Relaxed structures: Zn3SnSe4

In Zn3SnSe4, a fraction x of the Zn atoms was replaced by Mg. Every composition used one cell of 8 atoms with 3 of these sites, and the atoms and the lattice relaxed.

Zn3SnSe4 (I-42m), relaxed in PBEsol (VASP):
{"group": "I-42m", "cell": {"a": 5.934, "c": 11.624}, "sites": [["Se", "8i", 0.2199, 0.2199, 0.8613], ["Sn", "2b", 0, 0, 0.5], ["Zn", "2a", 0, 0, 0], ["Zn", "4d", 0, 0.5, 0.25]]}

Zn3SnSe4 (I-42m), relaxed in LDA (GPAW):
{"group": "I-42m", "cell": {"a": 5.855, "c": 11.468}, "sites": [["Se", "8i", 0.219, 0.219, 0.8609], ["Sn", "2b", 0, 0, 0.5], ["Zn", "2a", 0, 0, 0], ["Zn", "4d", 0, 0.5, 0.25]]}

Zn3SnSe4 (I-42m), relaxed in r2SCAN (GPAW):
{"group": "I-42m", "cell": {"a": 5.969, "c": 11.635}, "sites": [["Se", "8i", 0.2192, 0.2192, 0.8612], ["Sn", "2b", 0, 0, 0.5], ["Zn", "2a", 0, 0, 0], ["Zn", "4d", 0, 0.5, 0.25]]}

Zn3SnSe4 (I-42m), relaxed in SCAN+rVV10 (VASP):
{"group": "I-42m", "cell": {"a": 5.924, "c": 11.663}, "sites": [["Se", "8i", 0.2189, 0.2189, 0.8611], ["Sn", "2b", 0, 0, 0.5], ["Zn", "2a", 0, 0, 0], ["Zn", "4d", 0, 0.5, 0.25]]}

MgZn2SnSe4 (I-42m), unstable to distortion according to a learned potential, relaxed in LDA (GPAW):
{"group": "I-42m", "cell": {"a": 5.819, "c": 12.106}, "sites": [["Mg", "2a", 0, 0, 0], ["Se", "8i", 0.2278, 0.2278, 0.8575], ["Sn", "2b", 0, 0, 0.5], ["Zn", "4d", 0, 0.5, 0.25]]}

MgZn2SnSe4 (I-42m), unstable to distortion according to a learned potential, relaxed in r2SCAN (GPAW):
{"group": "I-42m", "cell": {"a": 5.944, "c": 12.201}, "sites": [["Mg", "2a", 0, 0, 0], ["Se", "8i", 0.2271, 0.2271, 0.8581], ["Sn", "2b", 0, 0, 0.5], ["Zn", "4d", 0, 0.5, 0.25]]}

MgZn2SnSe4 (I-42m), unstable to distortion according to a learned potential, relaxed in SCAN+rVV10 (VASP):
{"group": "I-42m", "cell": {"a": 5.903, "c": 12.192}, "sites": [["Mg", "2a", 0, 0, 0], ["Se", "8i", 0.2263, 0.2263, 0.8581], ["Sn", "2b", 0, 0, 0.5], ["Zn", "4d", 0, 0.5, 0.25]]}

MgZn2SnSe4 (I-42m), unstable to distortion according to a learned potential, relaxed in HSE06 (VASP):
{"group": "I-42m", "cell": {"a": 5.983, "c": 12.2}, "sites": [["Mg", "2a", 0, 0, 0], ["Se", "8i", 0.2271, 0.2271, 0.8593], ["Sn", "2b", 0, 0, 0.5], ["Zn", "4d", 0, 0.5, 0.25]]}

Mg2ZnSnSe4 (I-42m), relaxed in SCAN+rVV10 (VASP):
{"group": "I-42m", "cell": {"a": 6.2, "c": 11.392}, "sites": [["Mg", "4d", 0, 0.5, 0.25], ["Se", "8i", 0.2189, 0.2189, 0.8669], ["Sn", "2b", 0, 0, 0.5], ["Zn", "2a", 0, 0, 0]]}

Mg2ZnSnSe4 (I-42m), relaxed in HSE06 (VASP):
{"group": "I-42m", "cell": {"a": 6.189, "c": 11.7}, "sites": [["Mg", "4d", 0, 0.5, 0.25], ["Se", "8i", 0.2206, 0.2206, 0.8671], ["Sn", "2b", 0, 0, 0.5], ["Zn", "2a", 0, 0, 0]]}

Mg3SnSe4 (I-42m), relaxed in PBEsol (VASP):
{"group": "I-42m", "cell": {"a": 6.147, "c": 12.138}, "sites": [["Mg", "2a", 0, 0, 0], ["Mg", "4d", 0, 0.5, 0.25], ["Se", "8i", 0.2278, 0.2278, 0.8651], ["Sn", "2b", 0, 0, 0.5]]}

Mg3SnSe4 (I-42m), relaxed in SCAN+rVV10 (VASP):
{"group": "I-42m", "cell": {"a": 6.146, "c": 12.079}, "sites": [["Mg", "2a", 0, 0, 0], ["Mg", "4d", 0, 0.5, 0.25], ["Se", "8i", 0.2259, 0.2259, 0.8642], ["Sn", "2b", 0, 0, 0.5]]}

Mg3SnSe4 (I-42m), relaxed in HSE06 (VASP):
{"group": "I-42m", "cell": {"a": 6.171, "c": 12.176}, "sites": [["Mg", "2a", 0, 0, 0], ["Mg", "4d", 0, 0.5, 0.25], ["Se", "8i", 0.2269, 0.2269, 0.8647], ["Sn", "2b", 0, 0, 0.5]]}
